Relaxed structures: IrSn2

The amount of Ge in IrSn2 was varied, by putting it in place of one Sn atom in cells of 48, 24 and 12 atoms. In each cell the atoms and the lattice relaxed.

IrSn2 (Fm-3m), relaxed in optB88-vdW (SIESTA):
{"group": "Fm-3m", "cell": {"a": 6.486}, "sites": [["Ir", "4a", 0, 0, 0], ["Sn", "8c", 0.25, 0.25, 0.25]]}

Ge substituting for Sn in IrSn2 (Fm-3m), 3.12% Ge, relaxed in r2SCAN (our DFT code):
{"group": "I-43m", "cell": {"a": 12.708}, "sites": [["Ge", "2a", 0, 0, 0], ["Ir", "8c", 0.1208, 0.1208, 0.1208], ["Ir", "24g", 0.1245, 0.3744, 0.3744], ["Sn", "6b", 0, 0, 0.5], ["Sn", "8c", 0.2479, 0.2479, 0.2479], ["Sn", "12d", 0, 0.25, 0.5], ["Sn", "12e", 0, 0, 0.249], ["Sn", "24g", 0.0008, 0.2492, 0.7508]]}

Ge substituting for Sn in IrSn2 (Fm-3m), 3.12% Ge, relaxed in PBEsol (our DFT code):
{"group": "I-43m", "cell": {"a": 12.674}, "sites": [["Ge", "2a", 0, 0, 0], ["Ir", "8c", 0.1207, 0.1207, 0.1207], ["Ir", "24g", 0.1245, 0.3744, 0.3744], ["Sn", "6b", 0, 0, 0.5], ["Sn", "8c", 0.2479, 0.2479, 0.2479], ["Sn", "12d", 0, 0.25, 0.5], ["Sn", "12e", 0, 0, 0.2491], ["Sn", "24g", 0.0008, 0.2491, 0.7509]]}

Ge substituting for Sn in IrSn2 (Fm-3m), 6.25% Ge, relaxed in r2SCAN (our DFT code):
{"group": "F-43m", "cell": {"a": 12.677}, "sites": [["Ge", "4a", 0, 0, 0], ["Ir", "16e", 0.1221, 0.1221, 0.1221], ["Ir", "16e", 0.1247, 0.1247, 0.6247], ["Sn", "4b", 0, 0, 0.5], ["Sn", "4c", 0.25, 0.25, 0.25], ["Sn", "4d", 0.25, 0.25, 0.75], ["Sn", "24f", 0, 0, 0.2482], ["Sn", "24g", 0.0001, 0.25, 0.25]]}

Ge substituting for Sn in IrSn2 (Fm-3m), 6.25% Ge, relaxed in PBEsol (our DFT code):
{"group": "F-43m", "cell": {"a": 12.648}, "sites": [["Ge", "4a", 0, 0, 0], ["Ir", "16e", 0.1222, 0.1222, 0.1222], ["Ir", "16e", 0.1247, 0.1247, 0.6247], ["Sn", "4b", 0, 0, 0.5], ["Sn", "4c", 0.25, 0.25, 0.25], ["Sn", "4d", 0.25, 0.25, 0.75], ["Sn", "24f", 0, 0, 0.2481], ["Sn", "24g", 0.0002, 0.25, 0.25]]}

Ge substituting for Sn in IrSn2 (Fm-3m), 12.5% Ge, relaxed in r2SCAN (our DFT code):
{"group": "P-43m", "cell": {"a": 6.318}, "sites": [["Ge", "1a", 0, 0, 0], ["Ir", "4e", 0.2426, 0.2426, 0.2426], ["Sn", "1b", 0.5, 0.5, 0.5], ["Sn", "3c", 0, 0.5, 0.5], ["Sn", "3d", 0, 0, 0.5]]}

Ge substituting for Sn in IrSn2 (Fm-3m), 12.5% Ge, relaxed in PBEsol (our DFT code):
{"group": "P-43m", "cell": {"a": 6.297}, "sites": [["Ge", "1a", 0, 0, 0], ["Ir", "4e", 0.2423, 0.2423, 0.2423], ["Sn", "1b", 0.5, 0.5, 0.5], ["Sn", "3c", 0, 0.5, 0.5], ["Sn", "3d", 0, 0, 0.5]]}

Ge substituting for Sn in IrSn2 (Fm-3m), 12.5% Ge, relaxed in LDA (GPAW):
{"group": "P-43m", "cell": {"a": 6.241}, "sites": [["Ge", "1a", 0, 0, 0], ["Ir", "4e", 0.2424, 0.2424, 0.2424], ["Sn", "1b", 0.5, 0.5, 0.5], ["Sn", "3c", 0, 0.5, 0.5], ["Sn", "3d", 0, 0, 0.5]]}

Ge substituting for Sn in IrSn2 (Fm-3m), 12.5% Ge, relaxed in rSCAN (GPAW):
{"group": "P-43m", "cell": {"a": 6.311}, "sites": [["Ge", "1a", 0, 0, 0], ["Ir", "4e", 0.2424, 0.2424, 0.2424], ["Sn", "1b", 0.5, 0.5, 0.5], ["Sn", "3c", 0, 0.5, 0.5], ["Sn", "3d", 0, 0, 0.5]]}

Ge substituting for Sn in IrSn2 (Fm-3m), 12.5% Ge, relaxed in HSE06 (our DFT code):
{"group": "P-43m", "cell": {"a": 6.296}, "sites": [["Ge", "1a", 0, 0, 0], ["Ir", "4e", 0.2427, 0.2427, 0.2427], ["Sn", "1b", 0.5, 0.5, 0.5], ["Sn", "3c", 0, 0.5, 0.5], ["Sn", "3d", 0, 0, 0.5]]}

Ge substituting for Sn in IrSn2 (Fm-3m), 12.5% Ge, relaxed in optB88-vdW (SIESTA):
{"group": "P-43m", "cell": {"a": 6.439}, "sites": [["Ge", "1a", 0, 0, 0], ["Ir", "4e", 0.2432, 0.2432, 0.2432], ["Sn", "1b", 0.5, 0.5, 0.5], ["Sn", "3c", 0, 0.5, 0.5], ["Sn", "3d", 0, 0, 0.5]]}
